Relaxed structures: InGaAl2P4

One point defect at a time was put into InGaAl2P4: Al vacancy (site 2 of 2); P vacancy (next to 1 Al and 3 In); Ga vacancy. The perfect cell has 32 atoms. Its lattice was held, and the atoms relaxed.

A neutral Al vacancy (site 2 of 2) in InGaAl2P4 (R3m), 32-atom cell, spin-polarized, relaxed in r2SCAN (VASP):
{"group": "R3m", "cell": {"a": 7.875, "c": 38.744}, "sites": [["Al", "3a", 0, 0, 0.7471], ["Al", "9b", 0.0009, 0.5004, 0.0002], ["Al", "9b", 0.0025, 0.5013, 0.7462], ["Ga", "3a", 0, 0, 0.253], ["Ga", "9b", 0.0004, 0.5002, 0.2537], ["In", "3a", 0, 0, 0.5001], ["In", "9b", 0.1668, 0.3337, 0.8344], ["P", "3a", 0, 0, 0.0606], ["P", "3a", 0, 0, 0.314], ["P", "3a", 0, 0, 0.5657], ["P", "3a", 0, 0, 0.8081], ["P", "9b", 0.0001, 0.5001, 0.0614], ["P", "9b", 0.0003, 0.5001, 0.5666], ["P", "9b", 0.0018, 0.5009, 0.8075], ["P", "9b", 0.0098, 0.5049, 0.3139]]}

A neutral Al vacancy (site 2 of 2) in InGaAl2P4 (R3m), 32-atom cell, spin-polarized, relaxed in PBEsol (VASP):
{"group": "R3m", "cell": {"a": 7.862, "c": 38.64}, "sites": [["Al", "3a", 0, 0, 0.747], ["Al", "9b", 0.0059, 0.503, 0.7459], ["Al", "9b", 0.1669, 0.3338, 0.3334], ["Ga", "3a", 0, 0, 0.2531], ["Ga", "9b", 0.1669, 0.3338, 0.5873], ["In", "3a", 0, 0, 0.5004], ["In", "9b", 0.1669, 0.3339, 0.8345], ["P", "3a", 0, 0, 0.0579], ["P", "3a", 0, 0, 0.3141], ["P", "3a", 0, 0, 0.5662], ["P", "3a", 0, 0, 0.8082], ["P", "9b", 0.0002, 0.5001, 0.5667], ["P", "9b", 0.0004, 0.5002, 0.3144], ["P", "9b", 0.0005, 0.5002, 0.0614], ["P", "9b", 0.002, 0.501, 0.8075]]}

A neutral P vacancy (next to 1 Al and 3 In) in InGaAl2P4 (R3m), 32-atom cell, spin-polarized, relaxed in r2SCAN (VASP):
{"group": "R3m", "cell": {"a": 7.875, "c": 38.744}, "sites": [["Al", "3a", 0, 0, 0.2422], ["Al", "3a", 0, 0, 0.5002], ["Al", "9b", 0.0004, 0.5002, 0.5001], ["Al", "9b", 0.0044, 0.5022, 0.2496], ["Ga", "3a", 0, 0, 0.7505], ["Ga", "9b", 0.1667, 0.3335, 0.0859], ["In", "3a", 0, 0, 0.9994], ["In", "9b", 0.0446, 0.5223, 0.9985], ["P", "3a", 0, 0, 0.066], ["P", "3a", 0, 0, 0.5615], ["P", "3a", 0, 0, 0.8136], ["P", "9b", 0.0002, 0.5001, 0.8142], ["P", "9b", 0.0032, 0.5016, 0.0655], ["P", "9b", 0.0033, 0.5017, 0.5624], ["P", "9b", 0.0085, 0.5042, 0.3098]]}

A neutral P vacancy (next to 1 Al and 3 In) in InGaAl2P4 (R3m), 32-atom cell, spin-polarized, relaxed in PBEsol (VASP):
{"group": "R3m", "cell": {"a": 7.862, "c": 38.64}, "sites": [["Al", "3a", 0, 0, 0.2454], ["Al", "3a", 0, 0, 0.5], ["Al", "9b", 0.0035, 0.5018, 0.2494], ["Al", "9b", 0.1668, 0.3336, 0.8336], ["Ga", "3a", 0, 0, 0.7502], ["Ga", "9b", 0.0002, 0.5001, 0.7523], ["In", "3a", 0, 0, 0.9993], ["In", "9b", 0.0442, 0.5221, 0.9983], ["P", "3a", 0, 0, 0.0657], ["P", "3a", 0, 0, 0.5614], ["P", "3a", 0, 0, 0.8134], ["P", "9b", 0.0003, 0.5002, 0.8139], ["P", "9b", 0.002, 0.501, 0.5627], ["P", "9b", 0.0038, 0.5019, 0.0652], ["P", "9b", 0.0089, 0.5045, 0.3099]]}

A neutral Ga vacancy in InGaAl2P4 (R3m), 32-atom cell, spin-polarized, relaxed in r2SCAN (VASP):
{"group": "R3m", "cell": {"a": 7.875, "c": 38.744}, "sites": [["Al", "3a", 0, 0, 0.2466], ["Al", "3a", 0, 0, 0.4998], ["Al", "9b", 0.0002, 0.5001, 0.4991], ["Al", "9b", 0.0002, 0.5001, 0.2473], ["Ga", "9b", 0.1672, 0.3344, 0.0859], ["In", "3a", 0, 0, 0.0009], ["In", "9b", 0.0007, 0.5004, 0.0019], ["P", "3a", 0, 0, 0.0665], ["P", "3a", 0, 0, 0.3075], ["P", "3a", 0, 0, 0.5611], ["P", "3a", 0, 0, 0.8145], ["P", "9b", 0.001, 0.5005, 0.3082], ["P", "9b", 0.0011, 0.5006, 0.5608], ["P", "9b", 0.0032, 0.5016, 0.0667], ["P", "9b", 0.1667, 0.3334, 0.147]]}

A neutral Ga vacancy in InGaAl2P4 (R3m), 32-atom cell, spin-polarized, relaxed in PBEsol (VASP):
{"group": "R3m", "cell": {"a": 7.862, "c": 38.64}, "sites": [["Al", "3a", 0, 0, 0.2463], ["Al", "3a", 0, 0, 0.4995], ["Al", "9b", 0.0056, 0.5028, 0.4984], ["Al", "9b", 0.1667, 0.3334, 0.5806], ["Ga", "9b", 0.1682, 0.3363, 0.0859], ["In", "3a", 0, 0, 0.0015], ["In", "9b", 0.0006, 0.5003, 0.0028], ["P", "3a", 0, 0, 0.0669], ["P", "3a", 0, 0, 0.3079], ["P", "3a", 0, 0, 0.5612], ["P", "3a", 0, 0, 0.8102], ["P", "9b", 0.0005, 0.5002, 0.8137], ["P", "9b", 0.0013, 0.5007, 0.3085], ["P", "9b", 0.0019, 0.5009, 0.5605], ["P", "9b", 0.1692, 0.3385, 0.401]]}
